Relaxed structures: KNCO

In KNCO, every N atom was replaced by P or As. Each began in the structure of KNCO, and the atoms and the lattice relaxed within its symmetry.

KNCO (R3m), relaxed in SCAN (GPAW):
{"group": "R3m", "cell": {"a": 4.103, "c": 15.91}, "sites": [["C", "3a", 0, 0, 0.0015], ["K", "3a", 0, 0, 0.5034], ["N", "3a", 0, 0, 0.9271], ["O", "3a", 0, 0, 0.078]]}

KPCO (R3m), unstable to distortion according to a learned potential, relaxed in PBEsol (VASP) (doubtful):
{"group": "R3m", "cell": {"a": 4.793, "c": 15.963}, "sites": [["C", "3a", 0, 0, 0.0193], ["K", "3a", 0, 0, 0.4756], ["O", "3a", 0, 0, 0.096], ["P", "3a", 0, 0, 0.9191]]}

KPCO (R3m), unstable to distortion according to a learned potential, relaxed in LDA (CP2K):
{"group": "R3m", "cell": {"a": 4.634, "c": 15.252}, "sites": [["C", "3a", 0, 0, 0.9777], ["K", "3a", 0, 0, 0.5329], ["O", "3a", 0, 0, 0.8976], ["P", "3a", 0, 0, 0.0818]]}

KAsCO (R3m), unstable to distortion according to a learned potential, relaxed in LDA (GPAW):
{"group": "R3m", "cell": {"a": 4.737, "c": 14.753}, "sites": [["As", "3a", 0, 0, 0.9155], ["C", "3a", 0, 0, 0.0317], ["K", "3a", 0, 0, 0.4488], ["O", "3a", 0, 0, 0.114]]}

KAsCO (R3m), unstable to distortion according to a learned potential, relaxed in SCAN (GPAW):
{"group": "R3m", "cell": {"a": 4.928, "c": 15.358}, "sites": [["As", "3a", 0, 0, 0.0829], ["C", "3a", 0, 0, 0.971], ["K", "3a", 0, 0, 0.5438], ["O", "3a", 0, 0, 0.8923]]}
